PdGaAl (F-43m)

PdGaAl was built from CuGaAl (F-43m) by replacing Cu by Pd.

Method
The geometry is from r2SCAN (our DFT code, 500 eV cutoff) under symmetry constraints. Values from the hybrid HSE06 (our DFT code) follow a separate relaxation.

Computing times, on virtual CPUs of a shared AMD EPYC server
Method | k-points | One run
r2SCAN (our DFT code) | 12×12×12 | 24 s on 1 CPU
r2SCAN+rVV10 (VASP) | 12×12×12 | not given
HSE06 (our DFT code) | 10×10×10 | 26 s on 4 CPUs
HISS (our DFT code) | 10×10×10 | 28 s on 4 CPUs
One run is the wall time to compute the 3-atom cell from scratch, at fixed geometry with those k-points, plus any analysis of its bands, orbitals and charges, which differs between methods.

The plasma energy is the unscreened one, from the bands' slopes on the Fermi surface, which was sampled on a fine grid of its own, and not on the k-mesh. It is not the plasmon's energy, which is shifted by transitions between bands. Among metals that have been measured, Drude fits to optical data mostly come within 10% of such values for simple and noble metals. They are up to about 40% lower for transition metals and their compounds, and lower still for strongly correlated ones. The resistivity is only the part that phonons cause in a perfect, ordered crystal, by the Boltzmann equation with harmonic phonons and no thermal expansion. ABINIT's is scaled to our DFT code's PBEsol plasma energy. In tests, half of 74 compounds measured 1.1 to 2 times r2SCAN's value, or 1.2 to 2.1 times PBEsol's, in part from their defects. A quarter measured more, carbides often several times as much, and a few about a third less than was computed. HSE06 tends to make a metal's bands too wide and its moments too large, so a GGA is often nearer to measurement.

Structure
The crystal is cubic (F-43m). Its primitive cell in extended XYZ format, in Å:
3
Lattice="0 2.9508 2.9508 2.9508 0 2.9508 2.9508 2.9508 0" pbc="T T T"
Al 1.475 1.475 1.475
Pd 0 0 0
Ga 4.426 4.426 4.426

Properties
Formation energy (eV/atom): r2SCAN gives −0.546, HSE06 gives −0.637
Volume per atom (Å³): r2SCAN gives 17.13, HSE06 gives 17.20
Resistivity from phonons at 300 K (mean over directions), in μΩ cm: r2SCAN gives 8.34
Drude plasma energy (mean over directions), in eV: r2SCAN gives 8.71

It has no band gap in r2SCAN, and the states at the Fermi level are mainly Ga p and Al p. It has none in HSE06 or HISS either. In ABINIT, PBEsol gives a resistivity from phonons at 300 K (mean over directions) of 7.33 μΩ cm (while in our DFT code it gives 7.97 μΩ cm).

Stability
At 0 K, r2SCAN finds no imaginary vibration in a supercell of 192 atoms.